Relaxed structures: Ga3AlN4

One point defect at a time was put into Ga3AlN4: Ga-on-Al antisite; Ga vacancy (site 1 of 2). The perfect cell has 32 atoms. Its lattice was held, and the atoms relaxed.

Ga3AlN4 (Pmm2), relaxed in HSE06:
{"group": "Pmm2", "cell": {"a": 3.157, "b": 6.315, "c": 4.46}, "sites": [["Al", "1d", 0.5, 0.5, 0.4998], ["Ga", "1c", 0.5, 0, 0.5003], ["Ga", "2g", 0, 0.2529, 0], ["N", "1a", 0, 0, 0.247], ["N", "1b", 0, 0.5, 0.2635], ["N", "2h", 0.5, 0.2561, 0.7448]]}

Ga3AlN4 (Pmm2), relaxed in r2SCAN+rVV10:
{"group": "Pmm2", "cell": {"a": 3.154, "b": 6.305, "c": 4.456}, "sites": [["Al", "1d", 0.5, 0.5, 0.4993], ["Ga", "1c", 0.5, 0, 0.5007], ["Ga", "2g", 0, 0.2527, 0.9999], ["N", "1a", 0, 0, 0.2473], ["N", "1b", 0, 0.5, 0.2635], ["N", "2h", 0.5, 0.2562, 0.7447]]}

A neutral Ga-on-Al antisite in Ga3AlN4 (Pmm2), 32-atom cell, relaxed in HSE06:
{"group": "Fmm2", "cell": {"a": 12.628, "b": 12.631, "c": 8.92}, "sites": [["Al", "4a", 0, 0, 0.3751], ["Al", "8d", 0.2493, 0, 0.375], ["Ga", "4a", 0, 0, 0.8752], ["Ga", "8b", 0.25, 0.25, 0.3748], ["Ga", "8c", 0, 0.2493, 0.3749], ["Ga", "16e", 0.1253, 0.1239, 0.1258], ["Ga", "16e", 0.1254, 0.1239, 0.6242], ["N", "8c", 0, 0.1216, 0.2525], ["N", "8c", 0, 0.1251, 0.7494], ["N", "8d", 0.1247, 0, 0.4934], ["N", "8d", 0.1282, 0, 0.9966], ["N", "16e", 0.1251, 0.2497, 0.0011], ["N", "16e", 0.2497, 0.1221, 0.753]]}

A neutral Ga-on-Al antisite in Ga3AlN4 (Pmm2), 32-atom cell, relaxed in PBEsol:
{"group": "Fmm2", "cell": {"a": 12.641, "b": 12.642, "c": 8.928}, "sites": [["Al", "4a", 0, 0, 0.8746], ["Al", "8c", 0, 0.2494, 0.8748], ["Ga", "4a", 0, 0, 0.3746], ["Ga", "8b", 0.25, 0.25, 0.3753], ["Ga", "8d", 0.2494, 0, 0.8752], ["Ga", "16e", 0.124, 0.1254, 0.6257], ["Ga", "16e", 0.124, 0.1252, 0.1243], ["N", "8c", 0, 0.1247, 0.7563], ["N", "8c", 0, 0.128, 0.2532], ["N", "8d", 0.1218, 0, 0.9976], ["N", "8d", 0.1251, 0, 0.5006], ["N", "16e", 0.1222, 0.2498, 0.4972], ["N", "16e", 0.2497, 0.1251, 0.249]]}

A neutral Ga-on-Al antisite in Ga3AlN4 (Pmm2), 32-atom cell, relaxed in r2SCAN:
{"group": "Fmm2", "cell": {"a": 12.629, "b": 12.639, "c": 8.928}, "sites": [["Al", "4a", 0, 0, 0.3753], ["Al", "8d", 0.2493, 0, 0.3751], ["Ga", "4a", 0, 0, 0.8754], ["Ga", "8b", 0.25, 0.25, 0.3746], ["Ga", "8c", 0, 0.2493, 0.3748], ["Ga", "16e", 0.1253, 0.124, 0.1257], ["Ga", "16e", 0.1255, 0.1239, 0.6242], ["N", "8c", 0, 0.1216, 0.2526], ["N", "8c", 0, 0.1251, 0.7494], ["N", "8d", 0.1247, 0, 0.4933], ["N", "8d", 0.1282, 0, 0.9966], ["N", "16e", 0.1251, 0.2497, 0.0011], ["N", "16e", 0.2498, 0.122, 0.753]]}

A neutral Ga-on-Al antisite in Ga3AlN4 (Pmm2), 32-atom cell, relaxed in r2SCAN+rVV10:
{"group": "Fmm2", "cell": {"a": 12.609, "b": 12.618, "c": 8.911}, "sites": [["Al", "4a", 0, 0, 0.8747], ["Al", "8c", 0, 0.2493, 0.8748], ["Ga", "4a", 0, 0, 0.3745], ["Ga", "8b", 0.25, 0.25, 0.3754], ["Ga", "8d", 0.2493, 0, 0.8751], ["Ga", "16e", 0.1239, 0.1255, 0.6257], ["Ga", "16e", 0.124, 0.1252, 0.1242], ["N", "8c", 0, 0.1247, 0.7567], ["N", "8c", 0, 0.1282, 0.2534], ["N", "8d", 0.1216, 0, 0.9975], ["N", "8d", 0.1251, 0, 0.5006], ["N", "16e", 0.122, 0.2498, 0.497], ["N", "16e", 0.2497, 0.1251, 0.249]]}

A neutral Ga vacancy (site 1 of 2) in Ga3AlN4 (Pmm2), 32-atom cell, spin-polarized, relaxed in HSE06:
31
Lattice="0 6.3155 4.46 0 -6.3155 4.46 6.3139 0 -4.46" pbc="T T T"
Ga 4.706 -0.024 -2.247
N 3.152 0.002 -1.105
Ga 3.153 -1.602 -0.034
Ga 3.156 1.594 0
N 4.731 -4.71 1.135
N 1.581 -1.621 1.125
N 1.583 1.606 1.135
N 4.727 1.623 1.139
N 4.732 4.694 1.125
N 4.581 -1.617 1.249
Al 4.751 -3.196 2.241
Al 1.589 -3.142 2.237
Ga 1.608 -0.024 2.213
Ga 4.756 0.027 2.235
Al 1.563 3.12 2.241
Al 4.725 3.174 2.237
N 0 -3.269 3.203
N 0 0.159 3.241
N 3.164 -3.168 3.284
N 3.15 3.148 3.284
N 0 3.152 3.294
N 3.162 0.002 3.355
Ga 3.161 -1.602 4.426
Ga 0 -4.693 4.473
Ga 0 1.61 4.502
Ga 3.158 1.594 4.46
Ga 0 4.721 4.458
N 1.587 1.623 5.599
N 1.733 -1.617 5.71
Ga 1.557 0.027 6.695
N 0 0.003 7.829

A neutral Ga vacancy (site 1 of 2) in Ga3AlN4 (Pmm2), 32-atom cell, spin-polarized, relaxed in PBEsol:
31
Lattice="0 6.3204 4.4638 0 -6.3204 4.4638 6.3209 0 -4.4638" pbc="T T T"
Ga 4.725 -0.02 -2.236
N 3.156 0.006 -1.106
Ga 3.168 -1.595 -0.022
Ga 3.157 1.596 0
N 4.738 -4.71 1.136
N 1.581 -1.615 1.13
N 1.583 1.61 1.136
N 4.733 1.621 1.138
N 4.74 4.705 1.13
N 4.594 -1.614 1.243
Al 4.757 -3.182 2.241
Al 1.599 -3.145 2.235
Ga 1.596 -0.02 2.228
Ga 4.759 0.012 2.224
Al 1.564 3.138 2.241
Al 4.722 3.176 2.235
N 0 -3.306 3.186
N 3.167 -3.165 3.295
N 0 0.145 3.257
N 0 3.16 3.303
N 3.153 3.155 3.295
N 3.164 0.006 3.358
Ga 3.153 -1.595 4.442
Ga 0 -4.707 4.478
Ga 0 1.597 4.494
Ga 3.164 1.596 4.464
Ga 0 4.727 4.464
N 1.588 1.621 5.602
N 1.727 -1.614 5.706
Ga 1.562 0.012 6.688
N 0 0.002 7.829

A neutral Ga vacancy (site 1 of 2) in Ga3AlN4 (Pmm2), 32-atom cell, spin-polarized, relaxed in r2SCAN:
31
Lattice="0 6.3194 4.4642 0 -6.3194 4.4642 6.3144 0 -4.4642" pbc="T T T"
Ga 4.712 -0.022 -2.243
N 3.152 0.005 -1.106
Ga 3.162 -1.598 -0.028
Ga 3.155 1.596 0
N 4.732 -4.709 1.139
N 1.581 -1.62 1.13
N 1.582 1.611 1.139
N 4.728 1.624 1.141
N 4.733 4.699 1.13
N 4.589 -1.616 1.246
Al 4.753 -3.187 2.242
Al 1.597 -3.144 2.236
Ga 1.602 -0.022 2.221
Ga 4.756 0.018 2.229
Al 1.562 3.132 2.242
Al 4.717 3.175 2.236
N 0 -3.297 3.191
N 3.165 -3.166 3.29
N 0 0.152 3.251
N 0 3.157 3.3
N 3.15 3.153 3.29
N 3.163 0.005 3.359
Ga 3.153 -1.598 4.437
Ga 0 -4.705 4.481
Ga 0 1.603 4.5
Ga 3.159 1.596 4.464
Ga 0 4.725 4.464
N 1.586 1.624 5.605
N 1.725 -1.616 5.71
Ga 1.558 0.018 6.693
N 0 0.003 7.834

A neutral Ga vacancy (site 1 of 2) in Ga3AlN4 (Pmm2), 32-atom cell, spin-polarized, relaxed in r2SCAN+rVV10:
31
Lattice="0 6.3045 4.4556 0 -6.3045 4.4556 6.309 0 -4.4556" pbc="T T T"
Ga 4.709 -0.023 -2.236
N 3.148 0.005 -1.105
Ga 3.159 -1.593 -0.028
Ga 3.152 1.592 0.001
N 4.728 -4.7 1.137
N 1.581 -1.616 1.126
N 1.581 1.605 1.137
N 4.724 1.622 1.139
N 4.728 4.689 1.126
N 4.592 -1.612 1.237
Al 4.75 -3.18 2.237
Al 1.595 -3.135 2.233
Ga 1.6 -0.023 2.219
Ga 4.753 0.019 2.223
Al 1.559 3.124 2.237
Al 4.714 3.17 2.233
N 0 -3.279 3.191
N 3.164 -3.158 3.282
N 0 0.141 3.251
N 0 3.147 3.294
N 3.145 3.146 3.282
N 3.161 0.005 3.35
Ga 3.15 -1.593 4.427
Ga 0 -4.693 4.473
Ga 0 1.596 4.492
Ga 3.157 1.592 4.456
Ga 0 4.714 4.455
N 1.585 1.622 5.595
N 1.717 -1.612 5.693
Ga 1.556 0.019 6.679
N 0 0.004 7.819
